Relaxed structures: BaPbHf2O6

In BaPbHf2O6, a fraction x of the Hf atoms was replaced by Zr. Every composition used one cell of 10 atoms with 2 of these sites, and the atoms and the lattice relaxed.

BaPbHf2O6 (P4/mmm), unstable to distortion according to a learned potential, relaxed in revPBE:
{"group": "P4/mmm", "cell": {"a": 5.954, "c": 4.213}, "sites": [["Ba", "1d", 0.5, 0.5, 0.5], ["Hf", "2f", 0, 0.5, 0], ["O", "2e", 0, 0.5, 0.5], ["O", "4j", 0.2506, 0.2506, 0], ["Pb", "1b", 0, 0, 0.5]]}

BaPbHfZrO6 (Pmmm), unstable to distortion according to a learned potential, relaxed in r2SCAN:
{"group": "Pmmm", "cell": {"a": 4.17, "b": 5.894, "c": 5.895}, "sites": [["Ba", "1h", 0.5, 0.5, 0.5], ["Hf", "1c", 0, 0, 0.5], ["O", "1d", 0.5, 0, 0.5], ["O", "1f", 0.5, 0.5, 0], ["O", "4u", 0, 0.2491, 0.2511], ["Pb", "1b", 0.5, 0, 0], ["Zr", "1e", 0, 0.5, 0]]}

BaPbHfZrO6 (Pmmm), unstable to distortion according to a learned potential, relaxed in revPBE:
{"group": "Pmmm", "cell": {"a": 4.222, "b": 5.968, "c": 5.968}, "sites": [["Ba", "1h", 0.5, 0.5, 0.5], ["Hf", "1c", 0, 0, 0.5], ["O", "1d", 0.5, 0, 0.5], ["O", "1f", 0.5, 0.5, 0], ["O", "4u", 0, 0.25, 0.2513], ["Pb", "1b", 0.5, 0, 0], ["Zr", "1e", 0, 0.5, 0]]}

BaPbZr2O6 (P4/mmm), unstable to distortion according to a learned potential, relaxed in r2SCAN (doubtful):
{"group": "P4/mmm", "cell": {"a": 5.914, "c": 4.184}, "sites": [["Ba", "1d", 0.5, 0.5, 0.5], ["O", "2e", 0, 0.5, 0.5], ["O", "4j", 0.2502, 0.2502, 0], ["Pb", "1b", 0, 0, 0.5], ["Zr", "2f", 0, 0.5, 0]]}

BaPbZr2O6 (P4/mmm), unstable to distortion according to a learned potential, relaxed in revPBE:
{"group": "P4/mmm", "cell": {"a": 5.982, "c": 4.233}, "sites": [["Ba", "1d", 0.5, 0.5, 0.5], ["O", "2e", 0, 0.5, 0.5], ["O", "4j", 0.2507, 0.2507, 0], ["Pb", "1b", 0, 0, 0.5], ["Zr", "2f", 0, 0.5, 0]]}
